Relaxed structures: EuHCl

In EuHCl, one Eu atom in 8 was replaced by La, Gd or Er. All runs used one cell of 24 atoms, in which the atoms and the lattice relaxed.

La substituting for Eu in EuHCl (P4/nmm), 1 in 8, spin-polarized, relaxed in PBEsol (VASP):
{"group": "I4mm", "cell": {"a": 7.795, "c": 13.68}, "sites": [["Cl", "2a", 0, 0, 0.325], ["Cl", "2a", 0, 0, 0.8251], ["Cl", "4b", 0, 0.5, 0.3247], ["Cl", "8c", 0.248, 0.248, 0.6744], ["Eu", "2a", 0, 0, 0.6003], ["Eu", "4b", 0, 0.5, 0.1027], ["Eu", "8c", 0.2498, 0.2498, 0.8975], ["H", "8d", 0, 0.2459, 0.0011], ["H", "8d", 0, 0.251, 0.4988], ["La", "2a", 0, 0, 0.1077]]}
